Relaxed structures: Mo2SeS3

Sheets with different numbers of (001) layers were taken from layered Mo2SeS3, stacked as in the bulk. Indices refer to the conventional cell of the ordered crystal (Cm). On the hexagonal axes of the simpler crystal in which Se and S aren't told apart, (001) is of the type {0001}. Each sheet stands free in vacuum, and its atoms and in-plane lattice relaxed.

Mo2SeS3 (Cm), relaxed in PBE+D3(BJ) (VASP):
{"group": "Cm", "cell": {"a": 11.022, "b": 6.364, "c": 7.105, "beta": 120.57}, "sites": [["Mo", "2a", 0.001, 0, 0.9991], ["Mo", "2a", 0.0015, 0.5, 0.0005], ["Mo", "4b", 0.2483, 0.2497, 0.9987], ["S", "2a", 0.2509, 0.5, 0.7485], ["S", "2a", 0.4152, 0, 0.2501], ["S", "4b", 0.1668, 0.2498, 0.2539], ["S", "4b", 0.4993, 0.2491, 0.7451], ["Se", "2a", 0.2421, 0, 0.7183], ["Se", "2a", 0.4247, 0.5, 0.2801]]}

A sheet of Mo2SeS3 (Cm), 1 layer, relaxed in PBE+D3(BJ) (VASP):
12
Lattice="6.3637 -0.0008 0 -3.1821 5.511 0 0 0 16.4371" pbc="T T F"
Se 3.181 1.837 6.485
S 0.001 1.836 6.659
S -1.592 4.593 6.69
S 1.592 4.591 6.659
Mo 6.352 0.006 8.221
Mo -1.579 2.749 8.219
Mo 1.579 2.762 8.217
Mo 0.012 5.504 8.219
S 3.181 1.837 9.749
S 0.001 1.836 9.779
S 1.592 4.591 9.779
Se -1.592 4.593 9.954

A sheet of Mo2SeS3 (Cm), 2 layers, relaxed in PBE+D3(BJ) (VASP):
24
Lattice="6.3629 -0.0004 0 -3.1813 5.5105 0 0 0 22.5551" pbc="T T F"
Se 3.182 1.836 6.464
S 0.005 1.834 6.64
S 1.596 4.59 6.64
S -1.59 4.591 6.67
Mo 6.353 0.005 8.203
Mo -1.577 2.745 8.197
Mo 1.583 2.76 8.197
Mo 0.016 5.504 8.197
S 3.183 1.836 9.732
S 0.003 1.838 9.757
S 1.591 4.588 9.757
Se -1.583 4.588 9.923
Se 6.3 0.036 12.637
S 3.134 0.034 12.8
S 1.537 2.786 12.822
S 4.719 2.779 12.8
Mo 1.55 0.943 14.355
Mo 4.705 0.957 14.364
Mo -0.065 3.711 14.354
Mo 3.139 3.697 14.355
S 3.126 0.027 15.918
S 6.31 0.03 15.889
S 4.721 2.79 15.918
Se 1.535 2.787 16.088
